Crystal record: KAgHfF6 (P312)

The starting structure is a calculated one from the Alexandria database (agm005087111).

Structure relaxed by r2SCAN in our DFT code. Relaxed separately: the hybrid HSE06 (our DFT code), PBEsol (our DFT code) and the machine-learned potential PET-MAD-S 1.6.

Computing times, on virtual CPUs of a shared AMD EPYC server
Method | k-points | One run
r2SCAN (our DFT code) | 5×5×5 | 40 s on 1 CPU
PBEsol (our DFT code) | 5×5×5 | 26 s on 1 CPU
TPSSh (VASP) | 3×3×3 | not given
HSE06 (our DFT code) | 3×3×3 | 59 s on 1 CPU
PET-MAD-S 1.6 | n/a | under 1 s on 1 CPU
One run is the wall time to compute the 9-atom cell from scratch, at fixed geometry with those k-points, plus any analysis of its bands, orbitals and charges, which differs between methods. Semilocal runs correct the energies, forces and stresses of TPSSh (VASP) and HSE06 (our DFT code) for a coarse k-mesh, and a single run's time leaves them out.

The HSE06 k-mesh is coarse, which can put its gap about 0.05 eV off.

data_KAgHfF6
_symmetry_space_group_name_H-M 'P312'
_symmetry_Int_Tables_number 149
_cell_length_a 6.042
_cell_length_b 6.042
_cell_length_c 5.215
_cell_angle_alpha 90
_cell_angle_beta 90
_cell_angle_gamma 120
loop_
_atom_site_label
_atom_site_fract_x
_atom_site_fract_y
_atom_site_fract_z
F1 0.6625 0.0561 0.2843
K1 0 0 0
Ag1 0.3333 0.6667 0.5
Hf1 0.6667 0.3333 0.5

K has 6 F at 2.68 Å; Hf has 6 F at 2.01 Å; Ag has 6 F at 2.47 Å.

Property | r2SCAN | HSE06 | PBEsol | PET-MAD-S 1.6
Band gap (eV) | 3.81 | 5.40 | 3.24 | n/a
Formation energy (eV/atom) | −3.213 | −3.141 | −2.939 | −3.229
Volume per atom (Å³) | 18.32 | 19.23 | 18.54 | 18.33
Bulk modulus (GPa) | n/a | 21 | 22 | 24
Harmonic-mean electron mass (m_e) | 0.699 | 0.704 | 0.699 | n/a
Mean electronic permittivity | 2.05 | n/a | 2.14 | n/a
Shear modulus (GPa) | n/a | 8 | 8 | 8
Debye temperature from elasticity (K) | n/a | 175 | 168 | 174
Highest TO phonon at Γ (cm⁻¹) | 577 | 576 | 566 | 573

In r2SCAN the gap is nearly direct; the valence edge is mainly Ag d. Local-orbital LDA in the program SIESTA disagrees on the volume per atom, giving 16.35 Å³.

At 0 K, r2SCAN finds a vibration that is very soft or unstable, though HSE06 finds no imaginary vibration at the zone centre.